Tetragonal Mo2RuRh3Si2 from first principles

This crystal was derived from MoRu2Si (P4/mmm) by replacing 75% of the Ru by Rh in an ordered pattern.

Our DFT code relaxed the cell in r2SCAN, with our DFT code's soft PAW datasets, plane waves to 500 eV, Gaussian smearing of 0.1 eV. A copy was also relaxed with PBEsol (our DFT code) and the machine-learned potential PET-OMat-S.

Computing times, on virtual CPUs of a shared Intel Xeon server
Method | k-points | One run
r2SCAN (our DFT code) | 9×9×9 | 1.7 min on 1 CPU
PBEsol (our DFT code) | 9×9×9 | 83 s on 1 CPU
MS-PBEl (VASP) | 9×9×9 | not given
r2SCAN+SOC (our DFT code) | 9×9×9 | 2.5 min on 2 CPUs
PET-OMat-S | n/a | under 1 s on 1 CPU
One run is the wall time to compute the 8-atom cell from scratch, at fixed geometry with those k-points, plus any analysis of its bands, orbitals and charges, which differs between methods.

The density of states is a broadened average over interpolated bands, and can be 20% or more from the value at the Fermi level itself.

data_Mo2RuRh3Si2
_symmetry_space_group_name_H-M 'I4mm'
_symmetry_Int_Tables_number 107
_cell_length_a 3.946
_cell_length_b 3.946
_cell_length_c 13.853
_cell_angle_alpha 90
_cell_angle_beta 90
_cell_angle_gamma 90
loop_
_atom_site_label
_atom_site_fract_x
_atom_site_fract_y
_atom_site_fract_z
Si1 0 0.5 0.2513
Mo1 0 0.5 0.4981
Rh1 0 0 0.1442
Rh2 0 0 0.6458
Rh3 0 0 0.3552
Ru1 0 0 0.8561

At 0 K, r2SCAN finds it unstable, with imaginary vibration at the zone centre (down to 81i cm⁻¹).

Method | Formation energy (eV/atom) | Volume per atom (Å³) | Bulk modulus (GPa) | Density of states within 0.4 eV of E_F (states/eV per atom)
r2SCAN | −0.488 | 13.48 | n/a | 0.47
PBEsol | −0.520 | 13.33 | n/a | 0.51
PET-OMat-S | −0.472 | 13.74 | 243 | n/a

It has no band gap in r2SCAN, and the states at the Fermi level are mainly Mo d and Rh d.